Relaxed structures: Sc5InN6

Biaxial strain was applied to Sc5InN6 in the (001) plane. Positive strain is tensile. The atoms and the rest of the lattice relaxed, so that the only stress is the imposed one.

Sc5InN6 (P4/mmm), relaxed in r2SCAN (VASP):
{"group": "P4/mmm", "cell": {"a": 3.205, "c": 13.654}, "sites": [["In", "1a", 0, 0, 0], ["N", "1b", 0, 0, 0.5], ["N", "1c", 0.5, 0.5, 0], ["N", "2g", 0, 0, 0.1728], ["N", "2h", 0.5, 0.5, 0.335], ["Sc", "1d", 0.5, 0.5, 0.5], ["Sc", "2g", 0, 0, 0.3354], ["Sc", "2h", 0.5, 0.5, 0.17]]}

Sc5InN6 (P4/mmm), -1% biaxial strain in the (001) plane, relaxed in r2SCAN (VASP):
{"group": "P4/mmm", "cell": {"a": 3.173, "c": 13.743}, "sites": [["In", "1a", 0, 0, 0], ["N", "1b", 0, 0, 0.5], ["N", "1c", 0.5, 0.5, 0], ["N", "2g", 0, 0, 0.1732], ["N", "2h", 0.5, 0.5, 0.3352], ["Sc", "1d", 0.5, 0.5, 0.5], ["Sc", "2g", 0, 0, 0.3356], ["Sc", "2h", 0.5, 0.5, 0.1704]]}

Sc5InN6 (P4/mmm), -1% biaxial strain in the (001) plane, relaxed in PBEsol (Quantum ESPRESSO):
{"group": "P4/mmm", "cell": {"a": 3.146, "c": 13.634}, "sites": [["In", "1a", 0, 0, 0], ["N", "1b", 0, 0, 0.5], ["N", "1c", 0.5, 0.5, 0], ["N", "2g", 0, 0, 0.1744], ["N", "2h", 0.5, 0.5, 0.3356], ["Sc", "1d", 0.5, 0.5, 0.5], ["Sc", "2g", 0, 0, 0.336], ["Sc", "2h", 0.5, 0.5, 0.1711]]}

Sc5InN6 (P4/mmm), -2% biaxial strain in the (001) plane, relaxed in r2SCAN (VASP):
{"group": "P4/mmm", "cell": {"a": 3.141, "c": 13.836}, "sites": [["In", "1a", 0, 0, 0], ["N", "1b", 0, 0, 0.5], ["N", "1c", 0.5, 0.5, 0], ["N", "2g", 0, 0, 0.1735], ["N", "2h", 0.5, 0.5, 0.3354], ["Sc", "1d", 0.5, 0.5, 0.5], ["Sc", "2g", 0, 0, 0.3358], ["Sc", "2h", 0.5, 0.5, 0.1707]]}

Sc5InN6 (P4/mmm), -2% biaxial strain in the (001) plane, relaxed in PBEsol (Quantum ESPRESSO):
{"group": "P4/mmm", "cell": {"a": 3.114, "c": 13.721}, "sites": [["In", "1a", 0, 0, 0], ["N", "1b", 0, 0, 0.5], ["N", "1c", 0.5, 0.5, 0], ["N", "2g", 0, 0, 0.1748], ["N", "2h", 0.5, 0.5, 0.3358], ["Sc", "1d", 0.5, 0.5, 0.5], ["Sc", "2g", 0, 0, 0.3362], ["Sc", "2h", 0.5, 0.5, 0.1715]]}

Sc5InN6 (P4/mmm), -3% biaxial strain in the (001) plane, relaxed in r2SCAN (VASP):
{"group": "P4/mmm", "cell": {"a": 3.109, "c": 13.931}, "sites": [["In", "1a", 0, 0, 0], ["N", "1b", 0, 0, 0.5], ["N", "1c", 0.5, 0.5, 0], ["N", "2g", 0, 0, 0.1739], ["N", "2h", 0.5, 0.5, 0.3356], ["Sc", "1d", 0.5, 0.5, 0.5], ["Sc", "2g", 0, 0, 0.336], ["Sc", "2h", 0.5, 0.5, 0.1711]]}

Sc5InN6 (P4/mmm), -3% biaxial strain in the (001) plane, relaxed in PBEsol (Quantum ESPRESSO):
{"group": "P4/mmm", "cell": {"a": 3.082, "c": 13.811}, "sites": [["In", "1a", 0, 0, 0], ["N", "1b", 0, 0, 0.5], ["N", "1c", 0.5, 0.5, 0], ["N", "2g", 0, 0, 0.1752], ["N", "2h", 0.5, 0.5, 0.336], ["Sc", "1d", 0.5, 0.5, 0.5], ["Sc", "2g", 0, 0, 0.3364], ["Sc", "2h", 0.5, 0.5, 0.1719]]}

Sc5InN6 (P4/mmm), -3% biaxial strain in the (001) plane, other dimensions held, relaxed in r2SCAN (VASP):
{"group": "P4/mmm", "cell": {"a": 3.109, "c": 13.654}, "sites": [["In", "1a", 0, 0, 0], ["N", "1b", 0, 0, 0.5], ["N", "1c", 0.5, 0.5, 0], ["N", "2g", 0, 0, 0.1731], ["N", "2h", 0.5, 0.5, 0.3352], ["Sc", "1d", 0.5, 0.5, 0.5], ["Sc", "2g", 0, 0, 0.3356], ["Sc", "2h", 0.5, 0.5, 0.1702]]}

Sc5InN6 (P4/mmm), -3% biaxial strain in the (001) plane, other dimensions held, relaxed in PBEsol (Quantum ESPRESSO):
{"group": "P4/mmm", "cell": {"a": 3.082, "c": 13.549}, "sites": [["In", "1a", 0, 0, 0], ["N", "1b", 0, 0, 0.5], ["N", "1c", 0.5, 0.5, 0], ["N", "2g", 0, 0, 0.1743], ["N", "2h", 0.5, 0.5, 0.3356], ["Sc", "1d", 0.5, 0.5, 0.5], ["Sc", "2g", 0, 0, 0.336], ["Sc", "2h", 0.5, 0.5, 0.1709]]}
